Relaxed structures: LiCuAl2Se4

One point defect at a time was put into LiCuAl2Se4: Li vacancy; Cu vacancy. The perfect cell has 32 atoms. Its lattice was held, and the atoms relaxed.

A neutral Li vacancy in LiCuAl2Se4 (I-42m), 32-atom cell, spin-polarized, relaxed in r2SCAN (VASP):
{"group": "I-4m2", "cell": {"a": 7.796, "c": 23.262}, "sites": [["Al", "16j", 0.2466, 0.2499, 0.1236], ["Cu", "4e", 0, 0, 0.2501], ["Cu", "4f", 0, 0.5, 0.0046], ["Li", "2b", 0, 0, 0.5], ["Li", "2c", 0, 0.5, 0.25], ["Li", "2d", 0, 0.5, 0.75], ["Se", "8i", 0, 0.2426, 0.0614], ["Se", "8i", 0, 0.2448, 0.8144], ["Se", "8i", 0, 0.2458, 0.3149], ["Se", "8i", 0, 0.2565, 0.5637]]}

A neutral Li vacancy in LiCuAl2Se4 (I-42m), 32-atom cell, spin-polarized, relaxed in PBEsol (VASP):
{"group": "I-4m2", "cell": {"a": 7.784, "c": 23.086}, "sites": [["Al", "16j", 0.2459, 0.2494, 0.1233], ["Cu", "4e", 0, 0, 0.2508], ["Cu", "4f", 0, 0.5, 0.0045], ["Li", "2b", 0, 0, 0.5], ["Li", "2c", 0, 0.5, 0.25], ["Li", "2d", 0, 0.5, 0.75], ["Se", "8i", 0, 0.2404, 0.0596], ["Se", "8i", 0, 0.2435, 0.8134], ["Se", "8i", 0, 0.2454, 0.3143], ["Se", "8i", 0, 0.2579, 0.5627]]}

A neutral Cu vacancy in LiCuAl2Se4 (I-42m), 32-atom cell, spin-polarized, relaxed in r2SCAN (VASP):
{"group": "I-4m2", "cell": {"a": 7.796, "c": 23.262}, "sites": [["Al", "16j", 0.2432, 0.2512, 0.624], ["Cu", "2a", 0, 0, 0], ["Cu", "2c", 0, 0.5, 0.25], ["Cu", "2d", 0, 0.5, 0.75], ["Li", "4e", 0, 0, 0.2505], ["Li", "4f", 0, 0.5, 0.5039], ["Se", "8i", 0, 0.235, 0.5634], ["Se", "8i", 0, 0.2458, 0.0645], ["Se", "8i", 0, 0.2532, 0.8136], ["Se", "8i", 0, 0.2558, 0.3143]]}

A neutral Cu vacancy in LiCuAl2Se4 (I-42m), 32-atom cell, spin-polarized, relaxed in PBEsol (VASP) (doubtful):
{"group": "I-4m2", "cell": {"a": 7.784, "c": 23.086}, "sites": [["Al", "16j", 0.2428, 0.2512, 0.6238], ["Cu", "2a", 0, 0, 0], ["Cu", "2c", 0, 0.5, 0.25], ["Cu", "2d", 0, 0.5, 0.75], ["Li", "4e", 0, 0, 0.2508], ["Li", "4f", 0, 0.5, 0.5048], ["Se", "8i", 0, 0.2301, 0.5617], ["Se", "8i", 0, 0.2454, 0.0634], ["Se", "8i", 0, 0.2544, 0.8129], ["Se", "8i", 0, 0.2571, 0.3136]]}
